Relaxed structures: MoN

A uniaxial stress strained MoN along [0001]. Positive strain is tensile. The atoms and the rest of the lattice relaxed, so that the only stress is the imposed one.

MoN (P63mc), +1.5% uniaxial strain along [0001], relaxed in PBEsol (Quantum ESPRESSO):
{"group": "P6_3mc", "cell": {"a": 5.661, "c": 5.707}, "sites": [["Mo", "2a", 0, 0, 0.484], ["Mo", "6c", 0.0196, 0.5098, 0.9929], ["N", "2b", "1/3", "2/3", 0.7234], ["N", "6c", 0.1667, 0.3333, 0.2469]]}

MoN (P63mc), +3% uniaxial strain along [0001], relaxed in PBEsol (Quantum ESPRESSO):
{"group": "P6_3mc", "cell": {"a": 5.637, "c": 5.792}, "sites": [["Mo", "2a", 0, 0, 0.4818], ["Mo", "6c", 0.0177, 0.5088, 0.9935], ["N", "2b", "1/3", "2/3", 0.7246], ["N", "6c", 0.1667, 0.3335, 0.2467]]}

MoN (P63mc), +3% uniaxial strain along [0001], other dimensions held, relaxed in PBEsol (Quantum ESPRESSO):
{"group": "P6_3mc", "cell": {"a": 5.687, "c": 5.792}, "sites": [["Mo", "2a", 0, 0, 0.4805], ["Mo", "6c", 0.0201, 0.51, 0.994], ["N", "2b", "1/3", "2/3", 0.724], ["N", "6c", 0.1667, 0.3333, 0.2468]]}
